Computed properties of NaLiNb2S4 (P-3m1)

NaLiNb2S4 was built from NaLiTa2S4 (P-3m1) by replacing Ta by Nb.

How was it computed?
Our DFT code relaxed the cell in HSE06, with our DFT code's soft PAW datasets, plane waves to 420 eV, Gaussian smearing of 0.02 eV. A copy was also relaxed with r2SCAN (our DFT code) and the machine-learned potential PET-OMAD-S.

Computing times, on virtual CPUs of a shared AMD EPYC server
Method | k-points | One run
HSE06 (our DFT code) | 9×9×2 | 64 s on 2 CPUs
r2SCAN (our DFT code) | 9×9×2 | 24 s on 1 CPU
r2SCAN+D3(BJ) (our DFT code) | 9×9×2 | 11 s on 1 CPU
TM (VASP) | 9×9×2 | not given
MN15 (VASP) | 5×5×1 | not given
PET-OMAD-S | n/a | under 1 s on 1 CPU
PBEsol+DMFT (w2dynamics) | 12×12×2 | not given
One run is the wall time to compute the 8-atom cell from scratch, at fixed geometry with those k-points, plus any analysis of its bands, orbitals and charges, which differs between methods. DMFT's k-points and times are for primitive cells, which can have fewer atoms, and one run covers its bands and all the iterations of its loop.

The formation energy's elemental references include the S8 molecule.

Where are the atoms?
The crystal is trigonal (P-3m1). Its primitive cell in POSCAR format:
NaLiNb2S4
1.0
3.3666 0 0
-1.6833 2.9156 0
0 0 13.5222
Li Na S Nb
1 1 4 2
Direct
0 0 0.5
0 0 0
0.3333 0.6667 0.1485
0.6667 0.3333 0.8515
0.3333 0.6667 0.3783
0.6667 0.3333 0.6217
0 0 0.2632
0 0 0.7368

Li has 6 S at 2.55 Å.

What does the calculation predict?
Property | Method and value
Band gap (eV) | HSE06 gives 1.09, r2SCAN gives 0.79
Formation energy (eV/atom) | HSE06 gives −1.441, r2SCAN gives −1.488, PET-OMAD-S gives −1.371
Volume per atom (Å³) | HSE06 gives 16.59, r2SCAN gives 16.86, PET-OMAD-S gives 16.44
Bulk modulus (GPa) | HSE06 gives 87, r2SCAN gives 85, PET-OMAD-S gives 79
Harmonic-mean electron mass (m_e) | HSE06 gives 0.542, r2SCAN gives 0.606

In HSE06 the gap is indirect. MN15 typically makes a semiconductor's gap 1.1 eV too wide. The hybrid MN15 in the program VASP disagrees on the band gap, giving 2.42 eV. Dynamical mean-field theory (PBEsol+DMFT in w2dynamics; U = 3 eV and J = 0.48 eV on Nb d; a static U of 3 eV on S p) describes the paramagnet at 600 K. Such results depend on U and J, and a gap is typically 0.6 eV off. The paramagnet is an insulator, whose states are 82% Nb d just below the gap and 66% just above. It has a gap of about 0.8 eV and no large unscreened d moment.

What is known of its stability?
At 0 K, PBEsol in the program GPAW finds no imaginary vibration at the zone centre.